Relaxed structures: InAlSb2

Films of InAlSb2 with (010) faces were cut to different thicknesses. Each has the bulk's composition, and bare surfaces. Indices refer to the conventional cell of the ordered crystal (Cm). The in-plane lattice was held at the bulk's, and all atoms relaxed.

InAlSb2 (Cm), relaxed in PBE (VASP):
{"group": "Cm", "cell": {"a": 6.438, "b": 5.751, "c": 6.404, "beta": 118.56}, "sites": [["Al", "2a", 0.005, 0.5, 0.9055], ["In", "2a", 0.4883, 0, 0.3608], ["Sb", "2a", 0.039, 0, 0.5207], ["Sb", "2a", 0.4677, 0.5, 0.963]]}

The (010) surface of InAlSb2 (Cm), 5.7 Å film, relaxed in PBE (VASP):
8
Lattice="6.4035 0.0056 0 -3.0849 5.6528 0 0 0 15.8687" pbc="T T F"
Sb -1.044 2.453 6.163
Sb 1.961 3.203 6.163
In 2.001 0.002 6.715
Al 5.203 0.005 7.492
Al 3.66 2.831 8.376
In 0.459 2.828 9.153
Sb 3.503 0.376 9.705
Sb -2.586 5.28 9.705

The (010) surface of InAlSb2 (Cm), 8.6 Å film, relaxed in PBE (VASP):
12
Lattice="6.4035 0.0056 0 -3.0849 5.6528 0 0 0 18.7374" pbc="T T F"
Sb 2.154 3.084 6.165
In 1.633 0.055 6.27
Sb -1.421 2.607 6.576
Al 1.895 5.589 7.178
Sb 3.281 0.329 9.369
In 1.325 2.849 9.369
Al 4.757 2.783 9.369
Sb -2.776 5.315 9.369
Al 1.895 5.589 11.559
Sb -1.421 2.607 12.161
In 1.633 0.055 12.467
Sb 2.154 3.084 12.572

The (010) surface of InAlSb2 (Cm), 11.5 Å film, relaxed in PBE (VASP):
16
Lattice="6.4035 0.0056 0 -3.0849 5.6528 0 0 0 21.606" pbc="T T F"
Sb 1.98 3.106 6.04
Sb 4.823 2.576 6.257
In 1.809 0.025 6.658
Al 1.937 5.622 7.224
In 1.006 2.809 8.952
Al 4.473 2.816 9.052
Sb 3.339 0.278 9.54
Sb -2.892 5.403 9.587
Sb -1.349 2.577 12.019
Sb 1.797 3.105 12.066
Al 2.931 5.642 12.554
In -0.536 5.636 12.654
Al 3.48 2.796 14.382
In 0.266 2.852 14.948
Sb 3.281 5.402 15.349
Sb 3.523 0.28 15.566
